Relaxed structures: BaMoO3

The amount of Se in BaMoO3 was varied, by putting it in place of one Mo atom in cells of 40 and 20 atoms. In each cell the atoms and the lattice relaxed.

BaMoO3 (Pm-3m), relaxed in rev-vdW-DF2 (CP2K):
{"group": "Pm-3m", "cell": {"a": 4.071}, "sites": [["Ba", "1a", 0, 0, 0], ["Mo", "1b", 0.5, 0.5, 0.5], ["O", "3c", 0, 0.5, 0.5]]}

Se substituting for Mo in BaMoO3 (Pm-3m), 12.5% Se, relaxed in r2SCAN (our DFT code) (doubtful: the cell's symmetry or starting geometry may have kept it from a lower structure):
{"group": "Pm-3m", "cell": {"a": 8.094}, "sites": [["Ba", "8g", 0.2499, 0.2499, 0.2499], ["Mo", "1b", 0.5, 0.5, 0.5], ["Mo", "3c", 0, 0.5, 0.5], ["Mo", "3d", 0, 0, 0.5], ["O", "6e", 0, 0, 0.25], ["O", "6f", 0.2494, 0.5, 0.5], ["O", "12h", 0, 0.2476, 0.5], ["Se", "1a", 0, 0, 0]]}

Se substituting for Mo in BaMoO3 (Pm-3m), 12.5% Se, relaxed in PBEsol (our DFT code) (doubtful: the cell's symmetry or starting geometry may have kept it from a lower structure):
{"group": "Pm-3m", "cell": {"a": 8.037}, "sites": [["Ba", "8g", 0.25, 0.25, 0.25], ["Mo", "1b", 0.5, 0.5, 0.5], ["Mo", "3c", 0, 0.5, 0.5], ["Mo", "3d", 0, 0, 0.5], ["O", "6e", 0, 0, 0.2502], ["O", "6f", 0.2496, 0.5, 0.5], ["O", "12h", 0, 0.248, 0.5], ["Se", "1a", 0, 0, 0]]}

Se substituting for Mo in BaMoO3 (Pm-3m), 12.5% Se, relaxed in r2SCAN+SOC (our DFT code) (doubtful: the cell's symmetry or starting geometry may have kept it from a lower structure):
{"group": "Pm-3m", "cell": {"a": 8.094}, "sites": [["Ba", "8g", 0.2499, 0.2499, 0.2499], ["Mo", "1b", 0.5, 0.5, 0.5], ["Mo", "3c", 0, 0.5, 0.5], ["Mo", "3d", 0, 0, 0.5], ["O", "6e", 0, 0, 0.2501], ["O", "6f", 0.2494, 0.5, 0.5], ["O", "12h", 0, 0.2476, 0.5], ["Se", "1a", 0, 0, 0]]}

Se substituting for Mo in BaMoO3 (Pm-3m), 12.5% Se, relaxed in rMS-RPBEl (VASP) (doubtful: the cell's symmetry or starting geometry may have kept it from a lower structure):
{"group": "Pm-3m", "cell": {"a": 8.142}, "sites": [["Ba", "8g", 0.2498, 0.2498, 0.2498], ["Mo", "1b", 0.5, 0.5, 0.5], ["Mo", "3c", 0, 0.5, 0.5], ["Mo", "3d", 0, 0, 0.5], ["O", "6e", 0, 0, 0.2502], ["O", "6f", 0.2493, 0.5, 0.5], ["O", "12h", 0, 0.2476, 0.5], ["Se", "1a", 0, 0, 0]]}

Se substituting for Mo in BaMoO3 (Pm-3m), 12.5% Se, relaxed in HSE06 (our DFT code) (doubtful: the cell's symmetry or starting geometry may have kept it from a lower structure):
{"group": "Pm-3m", "cell": {"a": 8.047}, "sites": [["Ba", "8g", 0.2505, 0.2505, 0.2505], ["Mo", "1b", 0.5, 0.5, 0.5], ["Mo", "3c", 0, 0.5, 0.5], ["Mo", "3d", 0, 0, 0.5], ["O", "6e", 0, 0, 0.2498], ["O", "6f", 0.2483, 0.5, 0.5], ["O", "12h", 0, 0.2461, 0.5], ["Se", "1a", 0, 0, 0]]}

Se substituting for Mo in BaMoO3 (Pm-3m), 12.5% Se, relaxed in rev-vdW-DF2 (CP2K) (doubtful: the cell's symmetry or starting geometry may have kept it from a lower structure):
{"group": "Pm-3m", "cell": {"a": 8.165}, "sites": [["Ba", "8g", 0.2496, 0.2496, 0.2496], ["Mo", "1b", 0.5, 0.5, 0.5], ["Mo", "3c", 0, 0.5, 0.5], ["Mo", "3d", 0, 0, 0.5], ["O", "6e", 0, 0, 0.2517], ["O", "6f", 0.2494, 0.5, 0.5], ["O", "12h", 0, 0.2478, 0.5], ["Se", "1a", 0, 0, 0]]}

Se substituting for Mo in BaMoO3 (Pm-3m), 25% Se, relaxed in r2SCAN (our DFT code) (doubtful: the cell's symmetry or starting geometry may have kept it from a lower structure):
{"group": "Im-3m", "cell": {"a": 8.111}, "sites": [["Ba", "8c", 0.25, 0.25, 0.25], ["Mo", "6b", 0, 0, 0.5], ["O", "12d", 0, 0.25, 0.5], ["O", "12e", 0, 0, 0.2503], ["Se", "2a", 0, 0, 0]]}

Se substituting for Mo in BaMoO3 (Pm-3m), 25% Se, relaxed in PBEsol (our DFT code) (doubtful: the cell's symmetry or starting geometry may have kept it from a lower structure):
{"group": "Im-3m", "cell": {"a": 8.056}, "sites": [["Ba", "8c", 0.25, 0.25, 0.25], ["Mo", "6b", 0, 0, 0.5], ["O", "12d", 0, 0.25, 0.5], ["O", "12e", 0, 0, 0.2505], ["Se", "2a", 0, 0, 0]]}

Se substituting for Mo in BaMoO3 (Pm-3m), 25% Se, relaxed in r2SCAN+SOC (our DFT code) (doubtful: the cell's symmetry or starting geometry may have kept it from a lower structure):
{"group": "Im-3m", "cell": {"a": 8.112}, "sites": [["Ba", "8c", 0.25, 0.25, 0.25], ["Mo", "6b", 0, 0, 0.5], ["O", "12d", 0, 0.25, 0.5], ["O", "12e", 0, 0, 0.2505], ["Se", "2a", 0, 0, 0]]}

Se substituting for Mo in BaMoO3 (Pm-3m), 25% Se, relaxed in rMS-RPBEl (VASP) (doubtful: the cell's symmetry or starting geometry may have kept it from a lower structure):
{"group": "Im-3m", "cell": {"a": 8.164}, "sites": [["Ba", "8c", 0.25, 0.25, 0.25], ["Mo", "6b", 0, 0, 0.5], ["O", "12d", 0, 0.25, 0.5], ["O", "12e", 0, 0, 0.2506], ["Se", "2a", 0, 0, 0]]}

Se substituting for Mo in BaMoO3 (Pm-3m), 25% Se, relaxed in HSE06 (our DFT code) (doubtful: the cell's symmetry or starting geometry may have kept it from a lower structure):
{"group": "Im-3m", "cell": {"a": 8.065}, "sites": [["Ba", "8c", 0.25, 0.25, 0.25], ["Mo", "6b", 0, 0, 0.5], ["O", "12d", 0, 0.25, 0.5], ["O", "12e", 0, 0, 0.2502], ["Se", "2a", 0, 0, 0]]}

Se substituting for Mo in BaMoO3 (Pm-3m), 25% Se, relaxed in rev-vdW-DF2 (CP2K) (doubtful: the cell's symmetry or starting geometry may have kept it from a lower structure):
{"group": "Im-3m", "cell": {"a": 8.188}, "sites": [["Ba", "8c", 0.25, 0.25, 0.25], ["Mo", "6b", 0, 0, 0.5], ["O", "12d", 0, 0.25, 0.5], ["O", "12e", 0, 0, 0.252], ["Se", "2a", 0, 0, 0]]}
